Relaxed structures: GaSe

A uniaxial stress strained GaSe along [11-20]. Positive strain is tensile. The atoms and the rest of the lattice relaxed, so that the only stress is the imposed one.

GaSe (R3m), relaxed in HSE06+D3 (VASP):
{"group": "R3m", "cell": {"a": 3.759, "c": 24.42}, "sites": [["Ga", "3a", 0, 0, 0.0967], ["Ga", "3a", 0, 0, 0.9965], ["Se", "3a", 0, 0, 0.2827], ["Se", "3a", 0, 0, 0.4773]]}

GaSe (R3m), +0.5% uniaxial strain along [11-20], relaxed in HSE06+D3 (VASP):
{"group": "Cm", "cell": {"a": 6.511, "b": 3.779, "c": 8.455, "beta": 104.95}, "sites": [["Ga", "2a", 0.0039, 0, 0.0101], ["Ga", "2a", 0.4034, 0.5, 0.7102], ["Se", "2a", 0.0224, 0.5, 0.5695], ["Se", "2a", 0.2171, 0.5, 0.1506]]}

GaSe (R3m), +0.5% uniaxial strain along [11-20], relaxed in rev-vdW-DF2 (VASP):
{"group": "Cm", "cell": {"a": 6.56, "b": 3.811, "c": 8.29, "beta": 105.39}, "sites": [["Ga", "2a", 0.0051, 0, 0.0135], ["Ga", "2a", 0.4023, 0.5, 0.7068], ["Se", "2a", 0.019, 0.5, 0.5595], ["Se", "2a", 0.2204, 0.5, 0.1605]]}

GaSe (R3m), +0.5% uniaxial strain along [11-20], relaxed in r2SCAN+D3(BJ) (VASP):
{"group": "Cm", "cell": {"a": 6.495, "b": 3.773, "c": 8.312, "beta": 105.18}, "sites": [["Ga", "2a", 0.0042, 0, 0.0115], ["Ga", "2a", 0.4032, 0.5, 0.7087], ["Se", "2a", 0.021, 0.5, 0.5649], ["Se", "2a", 0.2184, 0.5, 0.1552]]}

GaSe (R3m), +1% uniaxial strain along [11-20], relaxed in HSE06+D3 (VASP):
{"group": "Cm", "cell": {"a": 6.497, "b": 3.798, "c": 8.434, "beta": 105.07}, "sites": [["Ga", "2a", 0.0048, 0, 0.0105], ["Ga", "2a", 0.4032, 0.5, 0.7098], ["Se", "2a", 0.0211, 0.5, 0.569], ["Se", "2a", 0.2177, 0.5, 0.1511]]}

GaSe (R3m), +1% uniaxial strain along [11-20], relaxed in rev-vdW-DF2 (VASP):
{"group": "Cm", "cell": {"a": 6.552, "b": 3.83, "c": 8.283, "beta": 105.49}, "sites": [["Ga", "2a", 0.0058, 0, 0.0138], ["Ga", "2a", 0.4022, 0.5, 0.7066], ["Se", "2a", 0.018, 0.5, 0.5595], ["Se", "2a", 0.2209, 0.5, 0.1606]]}

GaSe (R3m), +1% uniaxial strain along [11-20], relaxed in r2SCAN+D3(BJ) (VASP):
{"group": "Cm", "cell": {"a": 6.487, "b": 3.792, "c": 8.306, "beta": 105.28}, "sites": [["Ga", "2a", 0.0051, 0, 0.0117], ["Ga", "2a", 0.4029, 0.5, 0.7085], ["Se", "2a", 0.0199, 0.5, 0.5649], ["Se", "2a", 0.2189, 0.5, 0.1552]]}

GaSe (R3m), +1.5% uniaxial strain along [11-20], relaxed in HSE06+D3 (VASP):
{"group": "Cm", "cell": {"a": 6.488, "b": 3.817, "c": 8.426, "beta": 105.22}, "sites": [["Ga", "2a", 0.0057, 0, 0.0107], ["Ga", "2a", 0.4029, 0.5, 0.7095], ["Se", "2a", 0.0198, 0.5, 0.569], ["Se", "2a", 0.2184, 0.5, 0.1511]]}

GaSe (R3m), +1.5% uniaxial strain along [11-20], other dimensions held, relaxed in HSE06+D3 (VASP):
{"group": "Cm", "cell": {"a": 6.513, "b": 3.817, "c": 8.449, "beta": 104.89}, "sites": [["Ga", "2a", 0.0962, 0, 0.2899], ["Ga", "2a", 0.4957, 0.5, 0.9898], ["Se", "2a", 0.2839, 0, 0.8503], ["Se", "2a", 0.4775, 0, 0.4296]]}

GaSe (R3m), +1.5% uniaxial strain along [11-20], other dimensions held, relaxed in rev-vdW-DF2 (VASP):
{"group": "Cm", "cell": {"a": 6.567, "b": 3.849, "c": 8.297, "beta": 105.3}, "sites": [["Ga", "2a", 0.0972, 0, 0.2932], ["Ga", "2a", 0.4946, 0.5, 0.9865], ["Se", "2a", 0.2807, 0, 0.8407], ["Se", "2a", 0.4807, 0, 0.4392]]}

GaSe (R3m), +1.5% uniaxial strain along [11-20], other dimensions held, relaxed in r2SCAN+D3(BJ) (VASP):
{"group": "Cm", "cell": {"a": 6.503, "b": 3.811, "c": 8.316, "beta": 105.11}, "sites": [["Ga", "2a", 0.0964, 0, 0.2914], ["Ga", "2a", 0.4954, 0.5, 0.9883], ["Se", "2a", 0.2826, 0, 0.8459], ["Se", "2a", 0.4788, 0, 0.434]]}
